LiHTa2O6 (R3)

LiHTa2O6 was modelled from LiHNb2O6 (R3; itself made from LiNbO3 by substitution) by replacing Nb by Ta.

PBE: plane-wave DFT, gave the structure
HSE03: hybrid DFT, at the PBE geometry
PET-OMAD-S: machine-learned potential, relaxed for itself

Computing times, on virtual CPUs of a shared Intel Xeon (Granite Rapids) server
Method | k-points | One run
PBE | 6×6×6 | 37 s on 1 CPU
r2SCAN | 6×6×6 | 2.1 min on 1 CPU
HSE03 | 4×4×4 | 3.3 min on 1 CPU
PET-OMAD-S | n/a | under 1 s on 1 CPU
One run is the wall time to compute the 10-atom cell from scratch, at fixed geometry with those k-points, plus any analysis of its bands, orbitals and charges, which differs between methods.

A machine-learned potential finds that this structure, once disturbed, distorts and gains at least 183 meV per atom. The HSE03 k-mesh misses a band edge, which was reached by a step of 0.14 eV along the PBE bands. In PBE, the valence edge lies off the points of symmetry and was only roughly located, which at times puts the hole mass 10% or more off.

data_LiHTa2O6
_symmetry_space_group_name_H-M 'R3'
_symmetry_Int_Tables_number 146
_cell_length_a 4.9
_cell_length_b 4.9
_cell_length_c 14.258
_cell_angle_alpha 90
_cell_angle_beta 90
_cell_angle_gamma 120
loop_
_atom_site_label
_atom_site_fract_x
_atom_site_fract_y
_atom_site_fract_z
H1 0 0 0.7361
Li1 0 0 0.2875
O1 0.3515 0.0094 0.0685
O2 0.6412 0.0049 0.2391
Ta1 0 0 0.9981
Ta2 0 0 0.4992

Li has 6 O at 1.90 to 2.31 Å; Ta has 6 O at 1.90 to 2.15 Å; H has 3 O at 1.57 Å.

At 0 K, PBE finds it unstable, with imaginary vibration at the zone centre (down to 1435i cm⁻¹).

Band gap (eV): PBE gives 3.39, HSE03 gives 4.60
Formation energy (eV/atom): PBE gives −2.292
Volume per atom (Å³): PBE gives 9.88, PET-OMAD-S gives 9.52
Harmonic-mean hole mass (m_e): PBE gives 1.89
Highest TO phonon at Γ (cm⁻¹): PBE gives 1233, PET-OMAD-S gives 1255

In PBE the gap is indirect; the valence edge is mainly O p; the conduction edge is mainly Ta d.